TiMoSi (P-62m)

TiMoSi was built from TiCoSi (P-62m) by replacing Co by Mo.

How was it computed?
Structure relaxed by PBEsol in the program VASP. Also run on that structure: r2SCAN (VASP). Relaxed separately: the machine-learned potential SevenNet-0.

Computing times, on virtual CPUs of a shared server
Method | k-points | One run
PBEsol (VASP) | 6×6×8 | 2.1 min on 1 CPU
r2SCAN (VASP) | 6×6×8 | 4.6 min on 2 CPUs
SevenNet-0 | n/a | under 1 s on 1 CPU
One run is the wall time to compute the 9-atom cell from scratch, at fixed geometry with those k-points, plus any analysis of its bands, orbitals and charges, which differs between methods.

The cell's proportions changed by 31% as it relaxed. The density of states is a broadened average over interpolated bands, and can be 20% or more from the value at the Fermi level itself.

Where are the atoms?
The crystal is hexagonal (P-62m). Its primitive cell in JSON:
{"lattice_angstrom": [[-3.435, -5.9495, 0.0], [6.8699, 0.0, 0.0], [0.0, 0.0, 3.2458]], "species": ["Si", "Si", "Si", "Ti", "Ti", "Ti", "Mo", "Mo", "Mo"], "fractional": [[0.6667, 0.3333, 0.0], [0.3333, 0.6667, 0.0], [0.0, 0.0, 0.5], [0.6081, 0.6081, 0.5], [0.3919, 0.0, 0.5], [0.0, 0.3919, 0.5], [0.7347, 0.0, 0.0], [0.2653, 0.2653, 0.0], [0.0, 0.7347, 0.0]]}

What is known of its stability?
At 0 K, SevenNet-0 finds it unstable, with imaginary vibration in a supercell of 36 atoms (down to 51i cm⁻¹).

What does the calculation predict?
Property | Method and value
Formation energy (eV/atom) | PBEsol gives −0.626, SevenNet-0 gives −0.746
Volume per atom (Å³) | PBEsol gives 14.74, SevenNet-0 gives 15.16
Bulk modulus (GPa) | SevenNet-0 gives 168
Density of states at E_F (states/eV per atom) | PBEsol gives 0.93, r2SCAN gives 0.84

It has no band gap in PBEsol, and the states at the Fermi level are mainly Mo d and Ti d.